Orthorhombic In2TeSe from first principles

This crystal was derived from InS (Pnnm) by replacing S by Se, then replacing 50% of the Se by Te in an ordered pattern.

VASP relaxed the cell in PBE, with PBE PAW potentials (Se, In_d, Te), a 450 eV cutoff, Gaussian smearing of 0.02 eV. That geometry also served for the hybrid PBE0@PBE (GPAW) and TPSS (VASP). A copy was also relaxed with the machine-learned potential MACE-MPA-0.

The PBE0@PBE k-mesh misses a band edge, which was reached by a step of 0.49 eV along the PBE bands. Spin-orbit coupling is left out of the properties listed below, though the crystal holds Te. In PBE, the conduction edge lies off the points of symmetry and was only roughly located, which at times puts the electron mass 10% or more off. In PBE, the valence edge lies off the points of symmetry and was only roughly located, which at times puts the hole mass 10% or more off.

Property | Method and value
Band gap (eV) | PBE gives 0.64, PBE0@PBE gives 1.76, TPSS gives 0.73
Volume per atom (Å³) | PBE gives 31.65, MACE-MPA-0 gives 31.76
Bulk modulus (GPa) | MACE-MPA-0 gives 19
Harmonic-mean electron mass (m_e) | PBE gives 0.194, TPSS gives 0.196
Harmonic-mean hole mass (m_e) | PBE gives 0.55, TPSS gives 0.56

In PBE the gap is indirect; the valence edge is mainly Se p and Te p; the conduction edge is mainly In s and Te p.

At 0 K, MACE-MPA-0 finds no imaginary vibration in a supercell of 64 atoms. Its PBE energy of mixing from InSe and InTe in the Pnnm structure is +11 meV/atom.

data_In2TeSe
_symmetry_space_group_name_H-M 'Pmn21'
_symmetry_Int_Tables_number 31
_cell_length_a 4.346
_cell_length_b 5.098
_cell_length_c 11.426
_cell_angle_alpha 90
_cell_angle_beta 90
_cell_angle_gamma 90
loop_
_atom_site_label
_atom_site_fract_x
_atom_site_fract_y
_atom_site_fract_z
Te1 0 0.7046 0.3522
Se1 0 0.7986 0.6529
In1 0 0.8822 0.114
In2 0 0.6677 0.8809